Crystal record: Hf4Si2AsS (P-6m2)

Hf4Si2AsS was modelled from Hf4C2AsS (P-6m2) by replacing C by Si.

Method
r2SCAN: meta-GGA DFT (VASP), gave the structure
PBEsol: plane-wave DFT (GPAW), relaxed for itself
MACE-MPA-0: machine-learned potential, relaxed for itself
LDA: plane-wave DFT (Quantum ESPRESSO), relaxed for itself

Computing times, on virtual CPUs of a shared Intel Xeon server
Method | k-points | One run
r2SCAN (VASP) | 13×13×3 | not given
PBEsol (GPAW) | 13×13×3 | 4.3 min on 2 CPUs
LDA (Quantum ESPRESSO) | 13×13×3 | not given
MS-PBEl (VASP) | 13×13×3 | not given
revTPSS (VASP) | 13×13×3 | not given
MACE-MPA-0 | n/a | under 1 s on 1 CPU
One run is the wall time to compute the 8-atom cell from scratch, at fixed geometry with those k-points, plus any analysis of its bands, orbitals and charges, which differs between methods.

The formation energy's elemental references include the S8 molecule. Optical values are for the mean permittivity over polarisations, from direct transitions, broadened by 0.1 eV or more, and lack excitons, local fields and phonons. They have a k-mesh of their own (20×20×4), which can leave them a few per cent off. Free electrons have Gaussian fillings of 0.2 eV here, and an assumed damping of 0.1 eV. In tests on known metals, the reflectance of orange or red light was typically 5 points off, but up to 30 in coloured ones such as copper and gold. In tests on known crystals, the index and extinction at 193 nm were typically 0.1 off, and at times 0.6.

Structure
data_Hf4Si2AsS
_symmetry_space_group_name_H-M 'P-6m2'
_symmetry_Int_Tables_number 187
_cell_length_a 3.723
_cell_length_b 3.723
_cell_length_c 12.614
_cell_angle_alpha 90
_cell_angle_beta 90
_cell_angle_gamma 120
loop_
_atom_site_label
_atom_site_fract_x
_atom_site_fract_y
_atom_site_fract_z
Si1 0.3333 0.6667 0.2529
S1 0 0 0.5
As1 0.6667 0.3333 0
Hf1 0.6667 0.3333 0.3685
Hf2 0 0 0.1359

Stability
At 0 K, MACE-MPA-0 finds no imaginary vibration in a supercell of 32 atoms.

Properties
Formation energy (eV/atom): r2SCAN gives −1.012, PBEsol gives −0.960, MACE-MPA-0 gives −0.897, LDA gives −1.005
Volume per atom (Å³): r2SCAN gives 18.92, PBEsol gives 18.60, MACE-MPA-0 gives 18.98, LDA gives 18.08
Reflectance at 589 nm (%): r2SCAN gives 52.2, PBEsol gives 46.7
Refractive index at 589 nm: r2SCAN gives 2.86, PBEsol gives 2.89
Extinction coefficient at 193 nm: r2SCAN gives 2.43, PBEsol gives 2.29
Bulk modulus (GPa): MACE-MPA-0 gives 114

It has no band gap in r2SCAN, and the states at the Fermi level are mainly Hf d.